Na2BiH (I4mm)

This crystal was built from Na2AsH (I4mm) by replacing As by Bi.

VASP relaxed the cell in r2SCAN, with PBE PAW potentials (H, Na_pv, Bi_d), a 520 eV cutoff, Gaussian smearing of 0.02 eV. A copy was also relaxed with PBEsol (Quantum ESPRESSO) and the machine-learned potential PET-OMAD-S.

Computing times, on virtual CPUs of a shared Intel Xeon server
Method | k-points | One run
r2SCAN (VASP) | 8×8×8 | not given
PBEsol (Quantum ESPRESSO) | 8×8×8 | 2.7 min on 2 CPUs
mTASK (VASP) | 8×8×8 | not given
MS2 (VASP) | 8×8×8 | not given
HSE06 (VASP) | 4×4×4 | not given
M06-HF (VASP) | 4×4×4 | not given
PET-OMAD-S | n/a | under 1 s on 1 CPU
One run is the wall time to compute the 4-atom cell from scratch, at fixed geometry with those k-points, plus any analysis of its bands, orbitals and charges, which differs between methods.

A machine-learned potential finds that this structure, once disturbed, distorts and gains at least 10 meV per atom. Spin-orbit coupling is left out of the properties listed below, though the crystal holds Bi.

The crystal is tetragonal (I4mm). Its primitive cell in POSCAR format:
Na2BiH
1.0
-2.778 2.778 3.5179
2.778 -2.778 3.5179
2.778 2.778 -3.5179
H Na Bi
1 2 1
Direct
0.5072 0.5072 0
0.5046 0.0046 0.5
0.0046 0.5046 0.5
0.7655 0.7655 0

Property | r2SCAN | PBEsol | PET-OMAD-S
Band gap (eV) | 0.92 | 0.34 | n/a
Formation energy (eV/atom) | −0.260 | −0.157 | −0.171
Volume per atom (Å³) | 27.15 | 26.99 | 26.80
Harmonic-mean electron mass (m_e) | n/a | 0.061 | n/a
Harmonic-mean hole mass (m_e) | 0.27 | 0.13 | n/a

In r2SCAN the gap is direct; the valence edge is mainly Bi p; the conduction edge is mainly Bi s and Na s. M06-HF typically makes a semiconductor's gap 4.5 eV too wide. The hybrid M06-HF in the program VASP disagrees on the band gap, giving 5.28 eV. mTASK in the program VASP disagrees on the band gap, giving 2.30 eV.

At 0 K, PBEsol in the program VASP finds it unstable against strain.